Relaxed structures: Cu3Ge

In Cu3Ge, one Ge atom in 9 was replaced by Al, As or In. All runs used one cell of 36 atoms, in which the atoms and the lattice relaxed.

Al substituting for Ge in Cu3Ge (P-6m2), 1 in 9, relaxed in PBEsol (GPAW):
{"group": "P-6m2", "cell": {"a": 8.055, "c": 8.201}, "sites": [["Al", "1a", 0, 0, 0], ["Cu", "1b", 0, 0, 0.5], ["Cu", "1d", "1/3", "2/3", 0.5], ["Cu", "1f", "2/3", "1/3", 0.5], ["Cu", "6m", 0.3339, 0.0009, 0.5], ["Cu", "6n", 0.2194, 0.1097, 0.2563], ["Cu", "6n", 0.2225, 0.4449, 0.2578], ["Cu", "6n", 0.5556, 0.1112, 0.2567], ["Ge", "1c", "1/3", "2/3", 0], ["Ge", "1e", "2/3", "1/3", 0], ["Ge", "6l", 0.3314, 0.0001, 0]]}

As substituting for Ge in Cu3Ge (P-6m2), 1 in 9, relaxed in PBEsol (GPAW):
{"group": "P-6m2", "cell": {"a": 8.091, "c": 8.192}, "sites": [["As", "1a", 0, 0, 0], ["Cu", "1b", 0, 0, 0.5], ["Cu", "1d", "1/3", "2/3", 0.5], ["Cu", "1f", "2/3", "1/3", 0.5], ["Cu", "6m", 0.0012, 0.335, 0.5], ["Cu", "6n", 0.2223, 0.4446, 0.2571], ["Cu", "6n", 0.2248, 0.1124, 0.26], ["Cu", "6n", 0.5556, 0.1112, 0.2572], ["Ge", "1c", "1/3", "2/3", 0], ["Ge", "1e", "2/3", "1/3", 0], ["Ge", "6l", 0.0001, 0.3321, 0]]}

In substituting for Ge in Cu3Ge (P-6m2), 1 in 9, relaxed in PBEsol (GPAW):
{"group": "P-6m2", "cell": {"a": 8.122, "c": 8.216}, "sites": [["Cu", "1b", 0, 0, 0.5], ["Cu", "1d", "1/3", "2/3", 0.5], ["Cu", "1f", "2/3", "1/3", 0.5], ["Cu", "6m", 0.0024, 0.3364, 0.5], ["Cu", "6n", 0.2222, 0.4445, 0.257], ["Cu", "6n", 0.2283, 0.1141, 0.262], ["Cu", "6n", 0.5561, 0.1121, 0.2589], ["Ge", "1c", "1/3", "2/3", 0], ["Ge", "1e", "2/3", "1/3", 0], ["Ge", "6l", 0.3391, 0.001, 0], ["In", "1a", 0, 0, 0]]}
